Ti5NiGa4 (P4/mmm)

The starting structure is a calculated one from the Alexandria database (agm006110835).

r2SCAN: meta-GGA DFT (our DFT code), gave the structure
HSE06: hybrid DFT (our DFT code), at the r2SCAN geometry
PBEsol: plane-wave DFT (our DFT code), relaxed for itself
MACE-MPA-0: machine-learned potential, relaxed for itself

Computing times, on virtual CPUs of a shared AMD EPYC server
Method | k-points | One run
r2SCAN (our DFT code) | 11×11×2 | 54 s on 1 CPU
r2SCAN (VASP) | 11×11×2 | not given
PBEsol (our DFT code) | 11×11×2 | 40 s on 1 CPU
r2SCAN+rVV10 (our DFT code) | 11×11×2 | 42 s on 1 CPU
HSE06 (our DFT code) | 10×10×2 | 65 s on 6 CPUs
HISS (our DFT code) | 10×10×2 | 63 s on 6 CPUs
MACE-MPA-0 | n/a | under 1 s on 1 CPU
One run is the wall time to compute the 10-atom cell from scratch, at fixed geometry with those k-points, plus any analysis of its bands, orbitals and charges, which differs between methods.

The properties listed below are for a state with no moment on Ni. HSE06 tends to make a metal's bands too wide and its moments too large, so a GGA is often nearer to measurement. The density of states is a broadened average over interpolated bands, and can be 20% or more from the value at the Fermi level itself.

data_Ti5NiGa4
_symmetry_space_group_name_H-M 'P4/mmm'
_symmetry_Int_Tables_number 123
_cell_length_a 2.789
_cell_length_b 2.789
_cell_length_c 19.239
_cell_angle_alpha 90
_cell_angle_beta 90
_cell_angle_gamma 90
loop_
_atom_site_label
_atom_site_fract_x
_atom_site_fract_y
_atom_site_fract_z
Ti1 0 0 0
Ti2 0 0 0.206
Ti3 0 0 0.4116
Ni1 0.5 0.5 0.5
Ga1 0.5 0.5 0.1031
Ga2 0.5 0.5 0.3089

Property | Method and value
Formation energy (eV/atom) | r2SCAN gives −0.493, PBEsol gives −0.501, MACE-MPA-0 gives −0.453
Volume per atom (Å³) | r2SCAN gives 14.96, PBEsol gives 14.65, MACE-MPA-0 gives 15.20
Bulk modulus (GPa) | PBEsol gives 136, MACE-MPA-0 gives 125
Density of states at E_F (states/eV per atom) | r2SCAN gives 0.75, HSE06 gives 0.56, PBEsol gives 0.77
Shear modulus (GPa) | PBEsol gives 70, MACE-MPA-0 gives 62
Debye temperature from elasticity (K) | PBEsol gives 445, MACE-MPA-0 gives 420

It has no band gap in r2SCAN, and the states at the Fermi level are mainly Ti d. It has none in HSE06 or HISS either.

At 0 K, PBEsol finds no imaginary vibration at the zone centre.